Relaxed structures: SrCa

The crystal structure of SrCa was changed from Pmma to CuPt type or CsCl type. The composition was held, and the atoms and the lattice relaxed within each structure's symmetry.

SrCa (R-3m), relaxed in PBEsol:
{"group": "R-3m", "cell": {"a": 4.026, "c": 19.67}, "sites": [["Ca", "3b", 0, 0, 0.5], ["Sr", "3a", 0, 0, 0]]}

SrCa (Pm-3m), relaxed in PBEsol:
{"group": "Pm-3m", "cell": {"a": 4.497}, "sites": [["Ca", "1b", 0.5, 0.5, 0.5], ["Sr", "1a", 0, 0, 0]]}
